Relaxed structures: IrCu2

Biaxial strain was applied to IrCu2 in the (0001) plane. Positive strain is tensile. Indices refer to the conventional cell of the ordered crystal (P-3m1). On the cubic axes of the simpler crystal in which Cu and Ir aren't told apart, (0001) is of the type {111}. The atoms and the rest of the lattice relaxed, so that the only stress is the imposed one.

IrCu2 (P-3m1), -1.5% biaxial strain in the (0001) plane, relaxed in PBE (VASP):
{"group": "P-3m1", "cell": {"a": 2.623, "c": 6.455}, "sites": [["Cu", "2d", "1/3", "2/3", 0.6587], ["Ir", "1a", 0, 0, 0]]}

IrCu2 (P-3m1), -3% biaxial strain in the (0001) plane, relaxed in PBE (VASP):
{"group": "P-3m1", "cell": {"a": 2.583, "c": 6.53}, "sites": [["Cu", "2d", "1/3", "2/3", 0.6583], ["Ir", "1a", 0, 0, 0]]}

IrCu2 (P-3m1), -4.5% biaxial strain in the (0001) plane, relaxed in PBE (VASP) (doubtful):
{"group": "P-3m1", "cell": {"a": 2.544, "c": 6.608}, "sites": [["Cu", "2d", "1/3", "2/3", 0.6579], ["Ir", "1a", 0, 0, 0]]}

IrCu2 (P-3m1), -4.5% biaxial strain in the (0001) plane, other dimensions held, relaxed in PBE (VASP):
{"group": "P-3m1", "cell": {"a": 2.544, "c": 6.384}, "sites": [["Cu", "2d", "1/3", "2/3", 0.6571], ["Ir", "1a", 0, 0, 0]]}
